Relaxed structures: CdTe

A uniaxial stress strained CdTe along [111]. Positive strain is tensile. The atoms and the rest of the lattice relaxed, so that the only stress is the imposed one.

CdTe (F-43m), relaxed in rMS-RPBEl (VASP):
{"group": "F-43m", "cell": {"a": 6.592}, "sites": [["Cd", "4a", 0, 0, 0], ["Te", "4d", 0.25, 0.25, 0.75]]}

CdTe (F-43m), -0.5% uniaxial strain along [111], relaxed in r2SCAN (VASP):
{"group": "R3m", "cell": {"a": 4.644, "c": 11.303}, "sites": [["Cd", "3a", 0, 0, 0.0004], ["Te", "3a", 0, 0, 0.7496]]}

CdTe (F-43m), -0.5% uniaxial strain along [111], relaxed in rMS-RPBEl (VASP):
{"group": "R3m", "cell": {"a": 4.667, "c": 11.36}, "sites": [["Cd", "3a", 0, 0, 0.0004], ["Te", "3a", 0, 0, 0.7496]]}

CdTe (F-43m), +0.5% uniaxial strain along [111], relaxed in r2SCAN (VASP):
{"group": "R3m", "cell": {"a": 4.631, "c": 11.416}, "sites": [["Cd", "3a", 0, 0, 0.0004], ["Te", "3a", 0, 0, 0.2496]]}

CdTe (F-43m), +0.5% uniaxial strain along [111], relaxed in rMS-RPBEl (VASP):
{"group": "R3m", "cell": {"a": 4.655, "c": 11.474}, "sites": [["Cd", "3a", 0, 0, 0.9996], ["Te", "3a", 0, 0, 0.7504]]}

CdTe (F-43m), +1% uniaxial strain along [111], relaxed in r2SCAN (VASP):
{"group": "R3m", "cell": {"a": 4.624, "c": 11.473}, "sites": [["Cd", "3a", 0, 0, 0.0008], ["Te", "3a", 0, 0, 0.2492]]}

CdTe (F-43m), +1% uniaxial strain along [111], relaxed in rMS-RPBEl (VASP):
{"group": "R3m", "cell": {"a": 4.649, "c": 11.532}, "sites": [["Cd", "3a", 0, 0, 0.0007], ["Te", "3a", 0, 0, 0.2493]]}

CdTe (F-43m), +1% uniaxial strain along [111], other dimensions held, relaxed in r2SCAN (VASP):
{"group": "R3m", "cell": {"a": 4.638, "c": 11.473}, "sites": [["Cd", "3a", 0, 0, 0.9994], ["Te", "3a", 0, 0, 0.7506]]}

CdTe (F-43m), +1% uniaxial strain along [111], other dimensions held, relaxed in rMS-RPBEl (VASP):
{"group": "R3m", "cell": {"a": 4.661, "c": 11.532}, "sites": [["Cd", "3a", 0, 0, 0.0006], ["Te", "3a", 0, 0, 0.2494]]}
